Relaxed structures: InGa6P4Sb3

In InGa6P4Sb3, a fraction x of the P atoms was replaced by N. Every composition used one cell of 14 atoms with 4 of these sites, and the atoms and the lattice relaxed.

InGa6P3NSb3 (Cm), relaxed in PBEsol (VASP):
{"group": "Cm", "cell": {"a": 13.345, "b": 3.959, "c": 11.909, "beta": 95.37}, "sites": [["Ga", "2a", 0.0145, 0, 0.0156], ["Ga", "2a", 0.0608, 0.5, 0.3079], ["Ga", "2a", 0.1237, 0, 0.6032], ["Ga", "2a", 0.1904, 0.5, 0.8182], ["Ga", "2a", 0.3614, 0.5, 0.4291], ["Ga", "2a", 0.4638, 0, 0.7145], ["In", "2a", 0.2926, 0, 0.0997], ["N", "2a", 0.1034, 0.5, 0.6748], ["P", "2a", 0.0345, 0, 0.4144], ["P", "2a", 0.1672, 0, 0.927], ["P", "2a", 0.483, 0, 0.1188], ["Sb", "2a", 0.2436, 0.5, 0.2464], ["Sb", "2a", 0.3159, 0, 0.5532], ["Sb", "2a", 0.3951, 0.5, 0.8272]]}

InGa6P2N2Sb3 (Cm), relaxed in PBEsol (VASP):
{"group": "Cm", "cell": {"a": 13.166, "b": 3.814, "c": 11.541, "beta": 94.17}, "sites": [["Ga", "2a", 0.0403, 0, 0.0238], ["Ga", "2a", 0.0646, 0.5, 0.3225], ["Ga", "2a", 0.1157, 0, 0.554], ["Ga", "2a", 0.1822, 0.5, 0.8632], ["Ga", "2a", 0.3934, 0.5, 0.4131], ["Ga", "2a", 0.4245, 0, 0.7205], ["In", "2a", 0.292, 0, 0.0784], ["N", "2a", 0.0398, 0, 0.4004], ["N", "2a", 0.1638, 0, 0.9411], ["P", "2a", 0.0939, 0.5, 0.6727], ["P", "2a", 0.4904, 0, 0.1266], ["Sb", "2a", 0.2501, 0.5, 0.2449], ["Sb", "2a", 0.3146, 0, 0.5291], ["Sb", "2a", 0.3848, 0.5, 0.8598]]}

InGa6PN3Sb3 (Cm), relaxed in PBEsol (VASP):
{"group": "Cm", "cell": {"a": 13.515, "b": 3.463, "c": 11.267, "beta": 95.1}, "sites": [["Ga", "2a", 0.0244, 0, 0.0649], ["Ga", "2a", 0.0533, 0.5, 0.3096], ["Ga", "2a", 0.1082, 0, 0.5592], ["Ga", "2a", 0.18, 0.5, 0.8057], ["Ga", "2a", 0.3866, 0.5, 0.4171], ["Ga", "2a", 0.4645, 0, 0.7183], ["In", "2a", 0.3218, 0, 0.0715], ["N", "2a", 0.0303, 0, 0.4004], ["N", "2a", 0.0926, 0.5, 0.6499], ["N", "2a", 0.4952, 0, 0.1451], ["P", "2a", 0.1513, 0, 0.9356], ["Sb", "2a", 0.244, 0.5, 0.2495], ["Sb", "2a", 0.3105, 0, 0.5595], ["Sb", "2a", 0.3874, 0.5, 0.8636]]}

InGa6N4Sb3 (Cm), unstable to distortion according to a learned potential, relaxed in r2SCAN (VASP):
{"group": "Cm", "cell": {"a": 14.127, "b": 3.219, "c": 11.288, "beta": 91.29}, "sites": [["Ga", "2a", 0.0841, 0.5, 0.3264], ["Ga", "2a", 0.0947, 0, 0.5794], ["Ga", "2a", 0.1025, 0, 0.0824], ["Ga", "2a", 0.1209, 0.5, 0.8368], ["Ga", "2a", 0.4009, 0.5, 0.3817], ["Ga", "2a", 0.4241, 0, 0.7029], ["In", "2a", 0.3998, 0, 0.0772], ["N", "2a", 0.0436, 0, 0.4143], ["N", "2a", 0.0464, 0.5, 0.1552], ["N", "2a", 0.0614, 0.5, 0.6717], ["N", "2a", 0.0965, 0, 0.916], ["Sb", "2a", 0.2527, 0.5, 0.213], ["Sb", "2a", 0.2915, 0, 0.5353], ["Sb", "2a", 0.3308, 0.5, 0.8576]]}

InGa6N4Sb3 (Cm), unstable to distortion according to a learned potential, relaxed in PBEsol (VASP):
{"group": "Cm", "cell": {"a": 14.144, "b": 3.202, "c": 11.198, "beta": 91.94}, "sites": [["Ga", "2a", 0.0854, 0.5, 0.3279], ["Ga", "2a", 0.0945, 0, 0.5805], ["Ga", "2a", 0.1026, 0, 0.0821], ["Ga", "2a", 0.1209, 0.5, 0.8363], ["Ga", "2a", 0.4021, 0.5, 0.3809], ["Ga", "2a", 0.4237, 0, 0.7015], ["In", "2a", 0.4001, 0, 0.0803], ["N", "2a", 0.0442, 0, 0.4141], ["N", "2a", 0.048, 0.5, 0.1555], ["N", "2a", 0.0606, 0.5, 0.6716], ["N", "2a", 0.0967, 0, 0.9151], ["Sb", "2a", 0.252, 0.5, 0.2129], ["Sb", "2a", 0.2889, 0, 0.5329], ["Sb", "2a", 0.3303, 0.5, 0.8585]]}
